Relaxed structures: Ga2O3

In Ga2O3, one O atom in 18 (site 1 of 3) was replaced by N, F or P. All runs used one cell of 30 atoms, in which the atoms and the lattice relaxed.

N substituting for O (site 1 of 3) in Ga2O3 (C2/m), 1 in 18, spin-polarized, relaxed in PBE:
30
Lattice="-1.3951 -3.0954 5.6834 -4.8715 -1.5478 -5.7024 6.2667 -4.6433 0.0189" pbc="T T T"
O 0.964 -4.642 -4.102
Ga -3.315 -3.089 -3.915
O -1.403 -3.068 -3.23
O 2.804 -6.199 -2.467
O -3.47 -4.646 -2.483
Ga -1.57 -4.643 -1.786
Ga -1.541 -1.548 -1.788
N 0.382 -4.642 -1.507
O 0.4 -7.752 -1.446
Ga 1.408 -6.204 -1.18
Ga -4.861 -4.642 -1.192
Ga 1.413 -3.084 -1.177
O -1.906 -6.21 -0.611
O 4.395 -4.64 -0.597
O -1.912 -3.079 -0.616
O 1.878 -6.211 0.623
O -4.399 -4.633 0.605
O 1.895 -3.086 0.625
Ga -1.414 -6.189 1.175
Ga 4.864 -4.65 1.197
Ga -1.401 -3.09 1.168
O -0.386 -4.643 1.394
O -0.398 -1.549 1.469
Ga 1.563 -7.739 1.804
Ga 1.565 -4.65 1.778
O 3.468 -4.667 2.47
O -2.778 -3.099 2.468
O 1.409 -6.181 3.212
Ga 3.327 -6.191 3.91
O -0.98 -4.631 4.195

F substituting for O (site 1 of 3) in Ga2O3 (C2/m), 1 in 18, relaxed in PBE:
30
Lattice="-1.4095 -3.0971 5.745 -4.9431 -1.5427 -5.7659 6.351 -4.6376 0.028" pbc="T T T"
O 0.989 -4.63 -4.198
Ga -3.408 -3.072 -3.969
O -1.437 -3.113 -3.245
O 2.839 -6.181 -2.497
O -3.617 -4.638 -2.522
Ga -1.782 -4.64 -1.838
Ga -1.545 -1.551 -1.831
O 0.402 -7.7 -1.469
F 0.527 -4.64 -1.427
Ga -5.002 -4.639 -1.193
Ga 1.565 -6.296 -1.139
Ga 1.566 -2.983 -1.145
O -1.897 -6.174 -0.633
O 4.478 -4.632 -0.614
O -1.892 -3.107 -0.648
O -4.472 -4.637 0.599
O 1.92 -6.187 0.656
O 1.9 -3.095 0.653
Ga -1.438 -6.192 1.194
Ga 4.912 -4.626 1.213
Ga -1.424 -3.097 1.174
O -0.405 -4.648 1.436
O -0.426 -1.541 1.469
Ga 1.567 -7.741 1.821
Ga 1.54 -4.645 1.811
O 3.51 -4.609 2.533
O -2.818 -3.102 2.485
O 1.432 -6.19 3.245
Ga 3.393 -6.181 3.942
O -0.999 -4.673 4.247

P substituting for O (site 1 of 3) in Ga2O3 (C2/m), 1 in 18, relaxed in PBE:
30
Lattice="-1.4196 -3.1673 5.6793 -5.0839 -1.5863 -5.7306 6.504 -4.7542 0.0481" pbc="T T T"
Ga -3.435 -3.123 -3.936
O 0.725 -4.757 -3.763
O -1.522 -2.971 -3.298
O -3.639 -4.729 -2.453
O 2.986 -6.354 -2.44
P 0.34 -4.755 -2.036
Ga -1.554 -1.591 -1.804
Ga -1.923 -4.726 -1.605
O 0.375 -7.969 -1.417
Ga 1.526 -6.493 -1.212
Ga -5.133 -4.746 -1.216
Ga 1.567 -3.045 -1.172
O -2 -6.399 -0.585
O 4.646 -4.747 -0.599
O -1.976 -3.094 -0.55
O 1.849 -6.434 0.618
O -4.64 -4.703 0.583
O 1.943 -3.146 0.659
Ga -1.508 -6.246 1.194
Ga 4.999 -4.858 1.206
Ga -1.315 -3.15 1.208
O -0.338 -4.763 1.34
O -0.356 -1.564 1.499
Ga 1.664 -4.811 1.737
Ga 1.859 -7.938 1.844
O 3.552 -4.952 2.383
O -2.784 -3.178 2.447
O 1.567 -6.327 3.222
Ga 3.508 -6.327 3.9
O -0.976 -4.719 4.196
